Relaxed structures: Sn2GeSiO8

Superlattices of Sn2GeSiO8 and Zr2GeSiO8 were built with (100) interfaces. Each has n planes of Sn and then n of Zr, and n was varied. Indices refer to the conventional cell of the ordered crystal (Pm). Each stands free: its atoms and lattice relaxed, so the two kinds of layer share one in-plane lattice. The two pure crystals are given unstrained, in the same structure.

ZrSnGeSiO8 (Pm), 2 + 2 superlattice, relaxed in PBEsol (GPAW):
{"group": "Pm", "cell": {"a": 9.058, "b": 3.024, "c": 9.211, "beta": 90.49}, "sites": [["Ge", "1a", 0.4995, 0, 0.4817], ["Ge", "1a", 0.997, 0, 0.4819], ["O", "1a", 0.1491, 0, 0.8469], ["O", "1a", 0.1543, 0, 0.3476], ["O", "1a", 0.335, 0, 0.1735], ["O", "1a", 0.3566, 0, 0.6315], ["O", "1a", 0.6492, 0, 0.8407], ["O", "1a", 0.6571, 0, 0.3475], ["O", "1a", 0.8404, 0, 0.1768], ["O", "1a", 0.8586, 0, 0.6359], ["O", "1b", 0.0882, 0.5, 0.5759], ["O", "1b", 0.1125, 0.5, 0.121], ["O", "1b", 0.396, 0.5, 0.3886], ["O", "1b", 0.4026, 0.5, 0.9127], ["O", "1b", 0.5904, 0.5, 0.5751], ["O", "1b", 0.617, 0.5, 0.1235], ["O", "1b", 0.8938, 0.5, 0.3925], ["O", "1b", 0.8987, 0.5, 0.9133], ["Si", "1b", 0.2484, 0.5, 0.2604], ["Si", "1b", 0.7508, 0.5, 0.2609], ["Sn", "1a", 0.0007, 0, 0.0191], ["Sn", "1b", 0.7518, 0.5, 0.7369], ["Zr", "1a", 0.5028, 0, 0.0182], ["Zr", "1b", 0.2492, 0.5, 0.738]]}

Zr2GeSiO8 (Pm), unstable to distortion according to a learned potential, relaxed in PBEsol (GPAW):
{"group": "Pm", "cell": {"a": 4.544, "b": 3.042, "c": 9.249, "beta": 90.48}, "sites": [["Ge", "1a", 0.0047, 0, 0.519], ["O", "1a", 0.2832, 0, 0.3684], ["O", "1a", 0.324, 0, 0.8242], ["O", "1a", 0.6883, 0, 0.6508], ["O", "1a", 0.7016, 0, 0.158], ["O", "1b", 0.1979, 0.5, 0.0857], ["O", "1b", 0.2097, 0.5, 0.6108], ["O", "1b", 0.7676, 0.5, 0.8757], ["O", "1b", 0.8214, 0.5, 0.4253], ["Si", "1b", 0.5017, 0.5, 0.7381], ["Zr", "1a", 0.9982, 0, 0.9803], ["Zr", "1b", 0.5015, 0.5, 0.2636]]}
